Ru4Ir5Co3 (P3m1)

The starting structure is that of Ru (P6_3/mmc), with 5/12 of the Ru replaced by Ir and 1/4 of the Ru replaced by Co in one ordered arrangement.

The geometry is from PBEsol (our DFT code, 420 eV cutoff) under symmetry constraints. Single-point runs followed with SCAN+rVV10 (VASP) and r2SCAN (VASP). Values from the machine-learned potential SevenNet-l3i5 follow a separate relaxation.

Computing times, on virtual CPUs of a shared AMD EPYC server
Method | k-points | One run
PBEsol (our DFT code) | 13×13×1 | 2.2 min on 1 CPU
SCAN+rVV10 (VASP) | 13×13×1 | not given
r2SCAN (VASP) | 13×13×1 | not given
MS-PBEl (VASP) | 13×13×1 | not given
SevenNet-l3i5 | n/a | under 1 s on 1 CPU
PBEsol+DMFT (w2dynamics) | 14×14×2 | not given
One run is the wall time to compute the 12-atom cell from scratch, at fixed geometry with those k-points, plus any analysis of its bands, orbitals and charges, which differs between methods. DMFT's k-points and times are for primitive cells, which can have fewer atoms, and one run covers its bands and all the iterations of its loop.

SCAN+rVV10 is the meta-GGA SCAN with nonlocal correlation for dispersion forces. The density of states is a broadened average over interpolated bands, and can be 20% or more from the value at the Fermi level itself. The spins were started parallel, and another order may lie lower.

Trigonal, P3m1 (No. 156), with a = 2.677 Å, c = 25.165 Å
Co 1b (1/3, 2/3, 0.2034), 1b (1/3, 2/3, 0.7154), 1c (2/3, 1/3, 0.9575)
Ru 1c (2/3, 1/3, 0.1246), 1c (2/3, 1/3, 0.2824), 1c (2/3, 1/3, 0.7951), 1b (1/3, 2/3, 0.8780)
Ir 1b (1/3, 2/3, 0.0389), 1b (1/3, 2/3, 0.3676), 1c (2/3, 1/3, 0.4570), 1b (1/3, 2/3, 0.5456), 1c (2/3, 1/3, 0.6345)

Property | Method and value
Formation energy (eV/atom) | PBEsol gives 0.074, SevenNet-l3i5 gives 0.003
Bulk modulus (GPa) | SevenNet-l3i5 gives 295
Density of states within 0.4 eV of E_F (states/eV per atom) | PBEsol gives 1.08, SCAN+rVV10 gives 0.94, r2SCAN gives 0.96

The hybrid HSE06 in our DFT code has no result, as its electronic state failed the program's own checks.

At 0 K, SevenNet-l3i5 finds no imaginary vibration at the zone centre. In PBEsol it is unstable against its elements.